Cd2Ga3Al3 (P-4m2)

This crystal was modelled from Ag2Ga3Al3 (P-4m2; itself made from AgAl3 by substitution) by replacing Ag by Cd.

Structure relaxed by PBEsol in the program GPAW. Relaxed separately: the machine-learned potential PET-MAD-S 1.6.

Computing times, on virtual CPUs of a shared server
Method | k-points | One run
PBEsol (GPAW) | 9×9×4 | 2.1 min on 2 CPUs
PET-MAD-S 1.6 | n/a | under 1 s on 1 CPU
One run is the wall time to compute the 8-atom cell from scratch, at fixed geometry with those k-points, plus any analysis of its bands, orbitals and charges, which differs between methods.

A machine-learned potential finds that this structure, once disturbed, distorts and gains at least 30 meV per atom. The density of states is a broadened average over interpolated bands, and can be 20% or more from the value at the Fermi level itself.

The crystal is tetragonal (P-4m2). Its primitive cell in extended XYZ format, in Å:
8
Lattice="4.1413 0 0 0 4.1413 0 0 0 8.5596" pbc="T T T"
Al 2.071 2.071 0
Al 2.071 0 2.118
Al 0 2.071 6.442
Ga 0 2.071 2.105
Ga 2.071 2.071 4.28
Ga 2.071 0 6.455
Cd 0 0 0
Cd 0 0 4.28

Property | PBEsol | PET-MAD-S 1.6
Formation energy (eV/atom) | 0.087 | 0.139
Volume per atom (Å³) | 18.35 | 18.16
Bulk modulus (GPa) | n/a | 67
Density of states at E_F (states/eV per atom) | 0.37 | n/a

It has no band gap in PBEsol.

At 0 K, PET-MAD-S 1.6 finds no imaginary vibration in a supercell of 32 atoms. In PBEsol it is unstable against its elements.